Relaxed structures: Hf12ZrAl3

One point defect at a time was put into Hf12ZrAl3: Zr-on-Al antisite (site 2 of 2); Hf vacancy (site 4 of 5). The perfect cell has 32 atoms. Its lattice was held, and the atoms relaxed.

A neutral Zr-on-Al antisite (site 2 of 2) in Hf12ZrAl3 (P4/mmm), 32-atom cell, relaxed in r2SCAN:
{"group": "I4mm", "cell": {"a": 6.171, "c": 35.007}, "sites": [["Al", "2a", 0, 0, 0.2499], ["Al", "2a", 0, 0, 0.373], ["Al", "2a", 0, 0, 0.6275], ["Al", "2a", 0, 0, 0.7512], ["Al", "2a", 0, 0, 0.8729], ["Hf", "4b", 0, 0.5, 0.1283], ["Hf", "4b", 0, 0.5, 0.2514], ["Hf", "4b", 0, 0.5, 0.3719], ["Hf", "4b", 0, 0.5, 0.4987], ["Hf", "8c", 0.2462, 0.2462, 0.5645], ["Hf", "8c", 0.2467, 0.2467, 0.6903], ["Hf", "8c", 0.2492, 0.2492, 0.9337], ["Hf", "8c", 0.2492, 0.2492, 0.3116], ["Zr", "2a", 0, 0, 0.001], ["Zr", "2a", 0, 0, 0.1261], ["Zr", "2a", 0, 0, 0.4977]]}

A neutral Zr-on-Al antisite (site 2 of 2) in Hf12ZrAl3 (P4/mmm), 32-atom cell, relaxed in PBEsol:
{"group": "I4mm", "cell": {"a": 6.099, "c": 34.784}, "sites": [["Al", "2a", 0, 0, 0.2499], ["Al", "2a", 0, 0, 0.3732], ["Al", "2a", 0, 0, 0.6274], ["Al", "2a", 0, 0, 0.751], ["Al", "2a", 0, 0, 0.873], ["Hf", "4b", 0, 0.5, 0.1278], ["Hf", "4b", 0, 0.5, 0.2511], ["Hf", "4b", 0, 0.5, 0.3724], ["Hf", "4b", 0, 0.5, 0.4988], ["Hf", "8c", 0.2451, 0.2451, 0.5644], ["Hf", "8c", 0.2469, 0.2469, 0.6901], ["Hf", "8c", 0.2489, 0.2489, 0.934], ["Hf", "8c", 0.2492, 0.2492, 0.3116], ["Zr", "2a", 0, 0, 0.0014], ["Zr", "2a", 0, 0, 0.1252], ["Zr", "2a", 0, 0, 0.4983]]}

A neutral Hf vacancy (site 4 of 5) in Hf12ZrAl3 (P4/mmm), 32-atom cell, relaxed in r2SCAN:
31
Lattice="-4.3636 4.3636 0 -4.3636 -4.3636 0 0 -4.3636 17.5035" pbc="T T T"
Zr -6.45 -2.182 0.033
Zr -2.277 -2.182 0.033
Hf -4.364 0.099 0.017
Hf -4.364 4.264 0.017
Hf -6.545 0 2.299
Hf -2.182 0 2.299
Hf -4.364 2.182 2.287
Hf -4.364 -4.323 4.44
Al -6.577 -2.182 4.434
Al -2.15 -2.182 4.434
Hf -4.364 -0.041 4.44
Hf -4.364 -2.182 6.609
Hf -6.545 0 6.569
Hf -2.182 0 6.569
Hf -4.364 2.182 6.581
Hf -4.364 -4.366 8.743
Al -6.544 -2.182 8.734
Al -2.183 -2.182 8.734
Hf -4.364 0.002 8.743
Hf -4.364 -6.545 10.882
Hf -6.545 -4.364 10.892
Hf -2.182 -4.364 10.892
Hf -4.364 -2.182 10.895
Hf -4.364 -4.356 13.039
Hf -4.364 -0.007 13.039
Al -6.541 -2.182 13.069
Al -2.186 -2.182 13.069
Hf -4.364 -6.545 15.237
Hf -6.545 -4.364 15.245
Hf -2.182 -4.364 15.245
Hf -4.364 -2.182 15.243

A neutral Hf vacancy (site 4 of 5) in Hf12ZrAl3 (P4/mmm), 32-atom cell, relaxed in PBEsol:
31
Lattice="-4.313 4.313 0 -4.313 -4.313 0 0 -4.313 17.3922" pbc="T T T"
Zr -6.383 -2.156 0.039
Zr -2.243 -2.156 0.039
Hf -4.313 0.073 0.027
Hf -4.313 4.24 0.027
Hf -6.469 0 2.27
Hf -2.156 0 2.27
Hf -4.313 2.156 2.264
Hf -4.313 -4.276 4.394
Al -6.492 -2.156 4.396
Al -2.134 -2.156 4.396
Hf -4.313 -0.037 4.394
Hf -6.469 0 6.525
Hf -2.156 0 6.525
Hf -4.313 2.156 6.544
Hf -4.313 -2.156 6.562
Hf -4.313 -4.317 8.685
Al -6.468 -2.156 8.678
Al -2.158 -2.156 8.678
Hf -4.313 0.004 8.685
Hf -4.313 -6.469 10.81
Hf -6.469 -4.313 10.824
Hf -2.156 -4.313 10.824
Hf -4.313 -2.156 10.826
Hf -4.313 -4.303 12.97
Al -6.468 -2.156 12.99
Al -2.158 -2.156 12.99
Hf -4.313 -0.01 12.97
Hf -4.313 -6.469 15.158
Hf -6.469 -4.313 15.155
Hf -2.156 -4.313 15.155
Hf -4.313 -2.156 15.152
